Crystal record: InSnI3 (C2/m)

The starting structure is a calculated one from the Alexandria database (agm005723576).

Method
Our DFT code relaxed the cell in HSE06, with our DFT code's soft PAW datasets, plane waves to 420 eV, Gaussian smearing of 0.02 eV. That geometry also served for r2SCAN+SOC (our DFT code) and the hybrid HISS+SOC (our DFT code). A copy was also relaxed with r2SCAN (our DFT code).

Computing times, on virtual CPUs of a shared Intel Xeon server
Method | k-points | One run
HSE06 (our DFT code) | 6×6×3 | 1.7 min on 8 CPUs
r2SCAN (our DFT code) | 6×6×3 | 1.7 min on 2 CPUs
r2SCAN-L (VASP) | 6×6×3 | not given
r2SCAN+SOC (our DFT code) | 6×6×3 | 2.1 min on 6 CPUs
HISS+SOC (our DFT code) | 4×4×2 | 5.2 min on 12 CPUs
One run is the wall time to compute the 10-atom cell from scratch, at fixed geometry with those k-points, plus any analysis of its bands, orbitals and charges, which differs between methods. Semilocal runs correct the energies, forces and stresses of HISS+SOC (our DFT code) for a coarse k-mesh, and a single run's time leaves them out.

The formation energy's elemental references include the I2 molecule. HISS is a doubly range-separated hybrid on PBE, with exact exchange only at middle range.

Structure
The crystal is monoclinic, C2/m (No. 12), with a = 15.529 Å, b = 4.618 Å, c = 12.746 Å, β = 106.6°. Its sites are In 4i (0.0244, 0, 0.3603); Sn 4i (0.2462, 0, 0.1711); I 4i (0.8664, 0, 0.1102), 4i (0.3659, 0, 0.4000), 4i (0.6227, 0, 0.2263). Sn has 6 I at 2.98 to 3.51 Å.

Stability
At 0 K, PBEsol in our DFT code finds no imaginary vibration at the zone centre.

Properties
Band gap (eV): HSE06 gives 2.10, r2SCAN gives 1.65, r2SCAN+SOC gives 1.72, HISS+SOC gives 2.13
Formation energy (eV/atom): HSE06 gives −0.598, r2SCAN gives −0.664
Volume per atom (Å³): HSE06 gives 43.81, r2SCAN gives 41.93
Harmonic-mean electron mass (m_e): HISS+SOC gives 0.405
Harmonic-mean hole mass (m_e): r2SCAN gives 0.50, HISS+SOC gives 0.49

In HSE06 the gap is nearly direct. The machine-learned potential PET-OMAD-S+D3(BJ) disagrees on the volume per atom, giving 35.20 Å³.